Relaxed structures: Sn5C4Ge

Films of Sn5C4Ge with (11-20) faces were cut to different thicknesses. Each has the bulk's composition, and bare surfaces. Indices refer to the conventional cell of the ordered crystal (R3m). The in-plane lattice was held at the bulk's, and all atoms relaxed.

Sn5C4Ge (R3m), relaxed in r2SCAN:
{"group": "R3m", "cell": {"a": 3.686, "c": 46.388}, "sites": [["C", "3a", 0, 0, 0.14], ["C", "3a", 0, 0, 0.5978], ["C", "3a", 0, 0, 0.8688], ["C", "3a", 0, 0, 0.9934], ["Ge", "3a", 0, 0, 0.3982], ["Sn", "3a", 0, 0, 0.0928], ["Sn", "3a", 0, 0, 0.3415], ["Sn", "3a", 0, 0, 0.5503], ["Sn", "3a", 0, 0, 0.8215], ["Sn", "3a", 0, 0, 0.9458]]}

Sn5C4Ge (R3m), relaxed in PBEsol:
{"group": "R3m", "cell": {"a": 3.648, "c": 46.752}, "sites": [["C", "3a", 0, 0, 0.0073], ["C", "3a", 0, 0, 0.131], ["C", "3a", 0, 0, 0.4025], ["C", "3a", 0, 0, 0.8593], ["Ge", "3a", 0, 0, 0.6028], ["Sn", "3a", 0, 0, 0.0545], ["Sn", "3a", 0, 0, 0.1778], ["Sn", "3a", 0, 0, 0.4495], ["Sn", "3a", 0, 0, 0.6593], ["Sn", "3a", 0, 0, 0.906]]}

The (11-20) surface of Sn5C4Ge (R3m), 3.7 Å film, relaxed in r2SCAN:
20
Lattice="15.6102 -0.0229 0 -0.8612 6.3242 0 0 0 14.87" pbc="T T F"
Ge 2.362 5.597 5.718
C 5.673 3.757 6.606
C 8.894 2.278 6.689
C 12.164 0.884 6.809
C 14.998 3.061 6.759
Sn 3.612 3.646 6.918
Sn 0.134 5.006 6.969
Sn 12.984 2.738 7.097
Sn 6.885 2.187 7.206
Sn 10.157 0.766 7.283
Sn 9.727 3.928 7.586
Sn 6.455 5.349 7.662
Sn 12.553 5.9 7.772
Sn 0.564 1.844 7.9
Sn 4.042 0.483 7.951
C 11.734 4.046 8.061
C 14.567 6.223 8.11
C 8.463 5.44 8.179
C 6.103 0.595 8.262
Ge 2.793 2.435 9.151

The (11-20) surface of Sn5C4Ge (R3m), 3.7 Å film, relaxed in PBEsol:
20
Lattice="15.7249 0.0158 0 -0.8519 6.2607 0 0 0 14.87" pbc="T T F"
Ge 2.37 5.561 5.734
C 5.731 3.755 6.587
C 8.968 2.28 6.665
C 15.095 3.063 6.738
C 12.251 0.889 6.781
Sn 3.667 3.623 6.907
Sn 0.151 4.947 7.014
Sn 13.081 2.738 7.092
Sn 6.955 2.192 7.189
Sn 10.24 0.774 7.263
Sn 9.814 3.904 7.601
Sn 6.529 5.322 7.674
Sn 12.654 5.868 7.78
Sn 0.577 1.817 7.862
Sn 4.094 0.493 7.962
C 11.823 4.019 8.089
C 14.668 6.193 8.138
C 8.541 5.41 8.198
C 6.158 0.625 8.276
Ge 2.799 2.432 9.137

The (11-20) surface of Sn5C4Ge (R3m), 7.5 Å film, relaxed in r2SCAN:
40
Lattice="15.6102 -0.0229 0 -0.8612 6.3242 0 0 0 18.6014" pbc="T T F"
Ge 2.274 6.087 5.633
Sn 3.778 4.003 6.308
C 9.05 2.337 6.587
C 14.951 3.03 6.639
C 5.892 4.035 6.583
C 12.19 0.672 6.787
Sn 0.011 5.051 6.85
Sn 10.128 0.552 6.946
Sn 6.963 2.229 6.851
Sn 12.892 2.646 6.881
Sn 4.146 0.325 8.156
Ge 2.758 2.514 8.205
C 6.285 0.786 8.346
Sn 0.178 2.015 8.349
Sn 9.661 3.489 8.329
Sn 6.439 5.15 8.349
Sn 12.306 5.897 8.34
C 11.841 3.766 8.397
C 8.625 5.43 8.429
C 14.496 6.154 8.351
C 12.272 0.604 10.203
C 9.055 2.268 10.171
C 14.927 2.992 10.249
Sn 10.091 0.327 10.271
Sn 6.87 1.988 10.251
Sn 12.736 2.735 10.26
C 5.855 3.947 10.254
Sn -0.253 5.177 10.251
Sn 3.715 3.485 10.445
Ge 2.328 5.675 10.395
Sn 9.698 3.714 11.654
Sn 6.533 5.391 11.749
Sn 12.461 5.808 11.719
Sn 0.441 1.889 11.751
C 11.76 3.834 11.813
C 6.322 0.872 12.017
C 8.62 5.498 12.013
C 14.521 6.192 11.961
Sn 4.209 0.839 12.293
Ge 2.705 2.923 12.968

The (11-20) surface of Sn5C4Ge (R3m), 7.5 Å film, relaxed in PBEsol:
40
Lattice="15.7249 0.0158 0 -0.8519 6.2607 0 0 0 18.6014" pbc="T T F"
Ge 2.295 6.144 5.751
Sn 3.839 3.995 6.239
C 9.11 2.338 6.592
C 15.063 3.028 6.635
C 5.936 4.005 6.607
C 12.278 0.69 6.784
Sn 7.022 2.214 6.865
Sn 12.998 2.656 6.892
Sn 0.041 4.996 6.896
Sn 10.215 0.576 6.96
Ge 2.762 2.474 8.108
Sn 4.209 0.284 8.257
Sn 9.744 3.471 8.335
Sn 12.402 5.87 8.35
C 6.34 0.79 8.368
Sn 0.166 1.99 8.358
C 11.925 3.753 8.401
Sn 6.524 5.114 8.354
C 8.706 5.397 8.431
C 14.59 6.122 8.358
C 12.351 0.622 10.199
Sn 6.95 1.983 10.246
C 9.132 2.267 10.169
C 15.016 2.992 10.242
C 5.914 3.92 10.233
Sn -0.26 5.12 10.242
Sn 10.17 0.341 10.265
Sn 12.828 2.739 10.251
Sn 3.783 3.414 10.343
Ge 2.336 5.604 10.492
Sn 9.789 3.707 11.64
Sn 0.467 1.865 11.704
Sn 6.597 5.344 11.735
Sn 12.573 5.786 11.708
C 11.853 3.821 11.816
C 6.362 0.874 11.993
C 8.684 5.468 12.009
C 14.637 6.159 11.965
Sn 4.265 0.864 12.361
Ge 2.721 3.013 12.849
